Crystal record: Rb2CaPbO4 (P2/m)

This crystal was derived from K2CdPbO4 (P2/m) by replacing Cd by Ca, then replacing K by Rb.

We optimised the atoms and lattice with plane-wave r2SCAN in our DFT code, keeping the symmetry. We then ran the hybrid HSE06 (VASP) on the result. For comparison we relaxed it with PBEsol (our DFT code).

Computing times, on virtual CPUs of a shared AMD EPYC server
Method | k-points | One run
r2SCAN (our DFT code) | 4×7×4 | 53 s on 1 CPU
PBEsol (our DFT code) | 4×7×4 | 28 s on 1 CPU
HLE17 (VASP) | 4×7×4 | not given
HSE06 (VASP) | 2×4×2 | not given
DD-RSH-CAM+SOC (our DFT code) | 2×4×2 | 4.8 min on 1 CPU
One run is the wall time to compute the 8-atom cell from scratch, at fixed geometry with those k-points, plus any analysis of its bands, orbitals and charges, which differs between methods. One run of DD-RSH-CAM+SOC (our DFT code) leaves out the run for its permittivity.

Spin-orbit coupling is left out of the properties listed below, though the crystal holds Pb.

{"space_group": "P2/m (No. 10)", "abc_angstrom": [5.974, 3.494, 6.759], "angles": [90, 107.1, 90], "sites": [["O", "2m", 0.2167, 0, 0.6857], ["O", "2n", 0.2485, 0.5, 0.3235], ["Rb", "1a", 0, 0, 0], ["Rb", "1e", 0.5, 0.5, 0], ["Ca", "1g", 0.5, 0, 0.5], ["Pb", "1f", 0, 0.5, 0.5]]}

At 0 K, r2SCAN finds no imaginary vibration at the zone centre.

Property | Method and value
Band gap (eV) | r2SCAN gives 1.61, HSE06 gives 2.47, PBEsol gives 1.10
Formation energy (eV/atom) | r2SCAN gives −1.806, PBEsol gives −1.686
Volume per atom (Å³) | r2SCAN gives 16.85, PBEsol gives 16.62
Mean static permittivity | r2SCAN gives 13.1
Bulk modulus (GPa) | PBEsol gives 74
Harmonic-mean electron mass (m_e) | r2SCAN gives 0.356, PBEsol gives 0.315

In r2SCAN the gap is indirect; the valence edge is mainly O p. The hybrid DD-RSH-CAM+SOC in our DFT code disagrees on the band gap, giving 3.60 eV. HLE17 in the program VASP disagrees on the harmonic-mean electron mass, giving 0.487 m_e.